Tetragonal MgTaPd6 from first principles

This crystal was derived from MgWPd6 (P4/mmm) by replacing W by Ta.

Method
We optimised the atoms and lattice with plane-wave r2SCAN in our DFT code, keeping the symmetry. For comparison we relaxed it with the hybrid HSE06 (our DFT code) and PBEsol (our DFT code).

Computing times, on virtual CPUs of a shared AMD EPYC server
Method | k-points | One run
r2SCAN (our DFT code) | 9×9×5 | 34 s on 1 CPU
PBEsol (our DFT code) | 9×9×5 | 34 s on 1 CPU
LAK (VASP) | 9×9×5 | not given
HSE06 (our DFT code) | 7×7×4 | 52 s on 4 CPUs
One run is the wall time to compute the 8-atom cell from scratch, at fixed geometry with those k-points, plus any analysis of its bands, orbitals and charges, which differs between methods.

The resistivity is only the part that phonons cause in a perfect, ordered crystal, by the Boltzmann equation with harmonic phonons and no thermal expansion. In tests, half of 74 compounds measured 1.1 to 2 times r2SCAN's value, or 1.2 to 2.1 times PBEsol's, in part from their defects. A quarter measured more, carbides often several times as much, and a few about a third less than was computed. Spin-orbit coupling is left out, and can matter with Ta: in tests with Ta, W, Re, Ir and Pt, leaving it out put the resistivity 4 to 36% low. The mean over directions is the inverse of the mean conductivity, and is near a polycrystal's value. HSE06 tends to make a metal's bands too wide and its moments too large, so a GGA is often nearer to measurement.

Structure
The crystal is tetragonal (P4/mmm). Its primitive cell in extended XYZ format, in Å:
8
Lattice="3.938 0 0 0 3.938 0 0 0 7.8316" pbc="T T T"
Mg 0 0 0
Pd 1.969 1.969 0
Pd 1.969 1.969 3.916
Pd 0 1.969 2.016
Pd 0 1.969 5.816
Pd 1.969 0 2.016
Pd 1.969 0 5.816
Ta 0 0 3.916

Properties
Method | Formation energy (eV/atom) | Volume per atom (Å³) | Resistivity from phonons at 300 K (mean over directions), in μΩ cm | Bulk modulus (GPa)
r2SCAN | −0.556 | 15.18 | 13.9 | n/a
HSE06 | −0.699 | 15.20 | n/a | n/a
PBEsol | −0.570 | 14.91 | 15.1 | 184

It has no band gap in r2SCAN, and the states at the Fermi level are mainly Pd d. It has none in HSE06 either.

Stability
At 0 K, r2SCAN finds no imaginary vibration in a supercell of 144 atoms.